Na2LiSe3 (Cm)

This crystal was built from LiO (C2/m) by replacing 66.7% of the Li by Na in an ordered pattern, then replacing O by Se.

Method
Our DFT code relaxed the cell in r2SCAN, with our DFT code's soft PAW datasets, plane waves to 500 eV, Gaussian smearing of 0.02 eV. That geometry also served for G0W0@HSE06 (VASP). A copy was also relaxed with PBEsol (our DFT code).

Computing times, on virtual CPUs of a shared AMD EPYC server
Method | k-points | One run
r2SCAN (our DFT code) | 5×5×5 | 3.6 min on 1 CPU
PBEsol (our DFT code) | 5×5×5 | 2.1 min on 1 CPU
r2SCAN+D3(BJ)-ATM (our DFT code) | 5×5×5 | 1.8 min on 1 CPU
HSE06 (our DFT code) | 3×3×3 | 83 s on 2 CPUs
PBE0 (our DFT code) | 3×3×3 | 1.7 min on 2 CPUs
G0W0@HSE06 (VASP) | 2×2×2 | not given
evGW@r2SCAN (VASP) | 2×2×2 | not given
G0W0+BSE (VASP) | 4×4×4 | not given
One run is the wall time to compute the 12-atom cell from scratch, at fixed geometry with those k-points, plus any analysis of its bands, orbitals and charges, which differs between methods. The time of a method with +BSE in its name includes its semilocal bands and screening, but not the run whose gap it borrows.

An atom moved by 0.9 Å as the cell relaxed, so its bonds may not be those that it was built with. The cell's proportions changed by 35% as it relaxed. The G0W0@HSE06 k-mesh misses a band edge, which was reached by a step of 0.09 eV along the r2SCAN bands.

Structure
The crystal is monoclinic, Cm (No. 8), with a = 8.143 Å, b = 15.183 Å, c = 5.652 Å, β = 118.8°. Its sites are Na 2a (0.872, 0, 0.823), 4b (0.232, 0.1817, 0.682), 2a (0.379, 0, 0.365); Li 4b (0.178, 0.3381, 0.248); Se 2a (0.798, 0, 0.263), 4b (0.393, 0.2067, 0.301), 2a (0.123, 0, 0.610), 4b (0.111, 0.3583, 0.739).

Properties
Property | r2SCAN | G0W0@HSE06 | PBEsol
Band gap (eV) | 1.37 | 2.92 | 0.88
Formation energy (eV/atom) | −0.953 | n/a | −0.789
Volume per atom (Å³) | 25.51 | n/a | 24.52
Mean static permittivity | 9.7 | n/a | n/a

In r2SCAN the gap is indirect; the valence edge is mainly Se p; the conduction edge is mainly Se p. evGW@r2SCAN tends to overestimate gaps. The self-consistent evGW@r2SCAN in the program VASP gives a band gap of 3.16 eV. The machine-learned potential MACE-MPA-0 has no result, as it relaxes the crystal to another structure. Excitons were added by the Bethe-Salpeter equation (G0W0+BSE, in VASP), on r2SCAN bands moved rigidly to the gap of G0W0@HSE06. In tests, such excitons' binding energies lay 10 to 90% above those of published calculations. The ions are held still. In a polar crystal their screening weakens the real binding, at times severalfold if it is well under 1 eV. Too narrow a borrowed gap puts the excitons too low by as much, and an index too high. In G0W0+BSE, the lowest direct exciton's binding energy is 0.53 eV and the lowest bright exciton's energy is 2.49 eV. The binding energy counts from the smallest direct gap, and that exciton is bright.

Stability
At 0 K, r2SCAN finds no imaginary vibration at the zone centre.